Computed properties of BaMgSnAs2 (Cmc21)

The starting structure is a calculated one from the Open Quantum Materials Database.

Method
The geometry is from PBEsol (our DFT code, 420 eV cutoff) under symmetry constraints. Values from the machine-learned potential PET-OMat-S follow a separate relaxation.

Computing times, on virtual CPUs of a shared AMD EPYC server
Method | k-points | One run
PBEsol (our DFT code) | 8×8×5 | 2 min on 1 CPU
r2SCAN (VASP) | 8×8×5 | not given
N12-SX (VASP) | 4×4×3 | not given
HSE06 (our DFT code) | 8×8×5 | 80 s on 16 CPUs
PET-OMat-S | n/a | under 1 s on 1 CPU
One run is the wall time to compute the 10-atom cell from scratch, at fixed geometry with those k-points, plus any analysis of its bands, orbitals and charges, which differs between methods.

The density of states is a broadened average over interpolated bands, and can be 20% or more from the value at the Fermi level itself.

Structure
The crystal is orthorhombic (Cmc21). Its primitive cell in extended XYZ format, in Å:
10
Lattice="-2.2648 -8.4612 0 -2.2648 8.4612 0 0 0 -7.1519" pbc="T T T"
Mg -2.265 -1.635 -2.797
Mg -2.265 1.635 -6.373
As -2.265 -5.589 -7.1
As -2.265 5.589 -3.524
As -2.265 -0.836 -0.207
As -2.265 0.836 -3.783
Sn -2.265 -8.029 -1.416
Sn -2.265 8.029 -4.992
Ba -2.265 -5.273 -3.584
Ba -2.265 5.273 -0.008

Stability
At 0 K, PBEsol finds no imaginary vibration at the zone centre.

Properties
Property | PBEsol | PET-OMat-S
Formation energy (eV/atom) | −0.691 | −0.662
Volume per atom (Å³) | 27.41 | 29.16
Bulk modulus (GPa) | 39 | 29
Density of states at E_F (states/eV per atom) | 0.10 | n/a
Shear modulus (GPa) | 23 | 16
Debye temperature from elasticity (K) | 229 | 197
Highest phonon at Γ (cm⁻¹) | 270 | 254

It has no band gap in PBEsol, and the states at the Fermi level are mainly As p and Sn p. It has none in HSE06 either.